Relaxed structures: SrTe

Biaxial strain was applied to SrTe in the (111) plane. Positive strain is tensile. The atoms and the rest of the lattice relaxed, so that the only stress is the imposed one.

SrTe (Fm-3m), +1.2% biaxial strain in the (111) plane, relaxed in PBEsol (Quantum ESPRESSO):
{"group": "R-3m", "cell": {"a": 4.727, "c": 11.314}, "sites": [["Sr", "3a", 0, 0, 0], ["Te", "3b", 0, 0, 0.5]]}

SrTe (Fm-3m), +1.2% biaxial strain in the (111) plane, relaxed in LDA (GPAW):
{"group": "R-3m", "cell": {"a": 4.67, "c": 11.168}, "sites": [["Sr", "3a", 0, 0, 0], ["Te", "3b", 0, 0, 0.5]]}

SrTe (Fm-3m), +2.4% biaxial strain in the (111) plane, relaxed in PBEsol (Quantum ESPRESSO):
{"group": "R-3m", "cell": {"a": 4.784, "c": 11.184}, "sites": [["Sr", "3a", 0, 0, 0], ["Te", "3b", 0, 0, 0.5]]}

SrTe (Fm-3m), +2.4% biaxial strain in the (111) plane, relaxed in LDA (GPAW):
{"group": "R-3m", "cell": {"a": 4.725, "c": 11.032}, "sites": [["Sr", "3a", 0, 0, 0], ["Te", "3b", 0, 0, 0.5]]}

SrTe (Fm-3m), +3.6% biaxial strain in the (111) plane, relaxed in PBEsol (Quantum ESPRESSO):
{"group": "R-3m", "cell": {"a": 4.84, "c": 11.051}, "sites": [["Sr", "3a", 0, 0, 0], ["Te", "3b", 0, 0, 0.5]]}

SrTe (Fm-3m), +3.6% biaxial strain in the (111) plane, relaxed in LDA (GPAW):
{"group": "R-3m", "cell": {"a": 4.781, "c": 10.894}, "sites": [["Sr", "3a", 0, 0, 0], ["Te", "3b", 0, 0, 0.5]]}

SrTe (Fm-3m), +3.6% biaxial strain in the (111) plane, other dimensions held, relaxed in PBEsol (Quantum ESPRESSO):
{"group": "R-3m", "cell": {"a": 4.84, "c": 11.443}, "sites": [["Sr", "3a", 0, 0, 0], ["Te", "3b", 0, 0, 0.5]]}

SrTe (Fm-3m), +3.6% biaxial strain in the (111) plane, other dimensions held, relaxed in LDA (GPAW):
{"group": "R-3m", "cell": {"a": 4.781, "c": 11.303}, "sites": [["Sr", "3a", 0, 0, 0], ["Te", "3b", 0, 0, 0.5]]}
